Relaxed structures: AgAl

In AgAl, every Ag atom was replaced by Ni, Cu or Ru. Each began in the structure of AgAl, and the atoms and the lattice relaxed within its symmetry.

AgAl (Amm2), relaxed in r2SCAN:
{"group": "Amm2", "cell": {"a": 2.91, "b": 11.133, "c": 6.611}, "sites": [["Ag", "2a", 0, 0, 0.0032], ["Ag", "4e", 0.5, 0.2311, 0.0815], ["Al", "2b", 0.5, 0, 0.6661], ["Al", "4d", 0, 0.1183, 0.365]]}

AgAl (Amm2), relaxed in PBEsol:
{"group": "Amm2", "cell": {"a": 2.909, "b": 10.978, "c": 6.565}, "sites": [["Ag", "2a", 0, 0, 0.0072], ["Ag", "4e", 0.5, 0.2282, 0.0763], ["Al", "2b", 0.5, 0, 0.6717], ["Al", "4d", 0, 0.12, 0.3654]]}

AgAl (Amm2), relaxed in HSE06:
{"group": "Amm2", "cell": {"a": 2.903, "b": 11.204, "c": 6.676}, "sites": [["Ag", "2a", 0, 0, 0.0036], ["Ag", "4e", 0.5, 0.2335, 0.0833], ["Al", "2b", 0.5, 0, 0.6678], ["Al", "4d", 0, 0.1182, 0.3621]]}

NiAl (Amm2), unstable to distortion according to a learned potential, relaxed in r2SCAN:
{"group": "Amm2", "cell": {"a": 2.707, "b": 10.177, "c": 5.936}, "sites": [["Al", "2b", 0.5, 0, 0.7164], ["Al", "4d", 0, 0.1395, 0.3662], ["Ni", "2a", 0, 0, 0.0429], ["Ni", "4e", 0.5, 0.1973, 0.0354]]}

NiAl (Amm2), unstable to distortion according to a learned potential, relaxed in PBEsol:
{"group": "Amm2", "cell": {"a": 2.721, "b": 10.107, "c": 5.923}, "sites": [["Al", "2b", 0.5, 0, 0.7172], ["Al", "4d", 0, 0.1405, 0.3658], ["Ni", "2a", 0, 0, 0.0436], ["Ni", "4e", 0.5, 0.1969, 0.035]]}

NiAl (Amm2), unstable to distortion according to a learned potential, relaxed in HSE06:
{"group": "Amm2", "cell": {"a": 2.738, "b": 10.167, "c": 5.884}, "sites": [["Al", "2b", 0.5, 0, 0.7214], ["Al", "4d", 0, 0.141, 0.3637], ["Ni", "2a", 0, 0, 0.0457], ["Ni", "4e", 0.5, 0.1994, 0.0339]]}

CuAl (Amm2), unstable to distortion according to a learned potential, relaxed in r2SCAN:
{"group": "Amm2", "cell": {"a": 2.731, "b": 10.337, "c": 6.216}, "sites": [["Al", "2b", 0.5, 0, 0.7027], ["Al", "4d", 0, 0.1322, 0.3688], ["Cu", "2a", 0, 0, 0.0329], ["Cu", "4e", 0.5, 0.2026, 0.0445]]}

CuAl (Amm2), unstable to distortion according to a learned potential, relaxed in PBEsol:
{"group": "Amm2", "cell": {"a": 2.783, "b": 10.11, "c": 6.188}, "sites": [["Al", "2b", 0.5, 0, 0.7048], ["Al", "4d", 0, 0.1344, 0.3678], ["Cu", "2a", 0, 0, 0.0332], ["Cu", "4e", 0.5, 0.202, 0.0444]]}

CuAl (Amm2), unstable to distortion according to a learned potential, relaxed in HSE06:
{"group": "Amm2", "cell": {"a": 2.75, "b": 10.524, "c": 6.21}, "sites": [["Al", "2b", 0.5, 0, 0.7009], ["Al", "4d", 0, 0.1308, 0.37], ["Cu", "2a", 0, 0, 0.0335], ["Cu", "4e", 0.5, 0.2036, 0.044]]}

RuAl (Amm2), unstable to distortion according to a learned potential, relaxed in r2SCAN:
{"group": "Amm2", "cell": {"a": 3.05, "b": 9.235, "c": 6.517}, "sites": [["Al", "2b", 0.5, 0, 0.7019], ["Al", "4d", 0, 0.1475, 0.3435], ["Ru", "2a", 0, 0, 0.0118], ["Ru", "4e", 0.5, 0.2392, 0.0808]]}

RuAl (Amm2), unstable to distortion according to a learned potential, relaxed in PBEsol:
{"group": "Amm2", "cell": {"a": 3.022, "b": 9.197, "c": 6.547}, "sites": [["Al", "2b", 0.5, 0, 0.703], ["Al", "4d", 0, 0.147, 0.3436], ["Ru", "2a", 0, 0, 0.0117], ["Ru", "4e", 0.5, 0.2379, 0.0802]]}

RuAl (Amm2), unstable to distortion according to a learned potential, relaxed in HSE06:
{"group": "Amm2", "cell": {"a": 3.05, "b": 9.151, "c": 6.515}, "sites": [["Al", "2b", 0.5, 0, 0.7075], ["Al", "4d", 0, 0.1508, 0.3402], ["Ru", "2a", 0, 0, 0.0152], ["Ru", "4e", 0.5, 0.2413, 0.0796]]}

NiAl (Amm2), held on the lattice of AgAl, relaxed in r2SCAN:
{"group": "Amm2", "cell": {"a": 2.91, "b": 11.133, "c": 6.61}, "sites": [["Al", "2b", 0.5, 0, 0.8163], ["Al", "4d", 0, 0.2091, 0.3003], ["Ni", "2a", 0, 0, 0.1075], ["Ni", "4e", 0.5, 0.1762, 0.0189]]}

NiAl (Amm2), held on the lattice of AgAl, relaxed in PBEsol:
{"group": "Amm2", "cell": {"a": 2.908, "b": 10.978, "c": 6.565}, "sites": [["Al", "2b", 0.5, 0, 0.8017], ["Al", "4d", 0, 0.1986, 0.3102], ["Ni", "2a", 0, 0, 0.1011], ["Ni", "4e", 0.5, 0.1779, 0.0196]]}

NiAl (Amm2), held on the lattice of AgAl, relaxed in HSE06:
{"group": "Amm2", "cell": {"a": 2.903, "b": 11.203, "c": 6.676}, "sites": [["Al", "2b", 0.5, 0, 0.834], ["Al", "4d", 0, 0.2136, 0.2912], ["Ni", "2a", 0, 0, 0.1153], ["Ni", "4e", 0.5, 0.179, 0.0153]]}
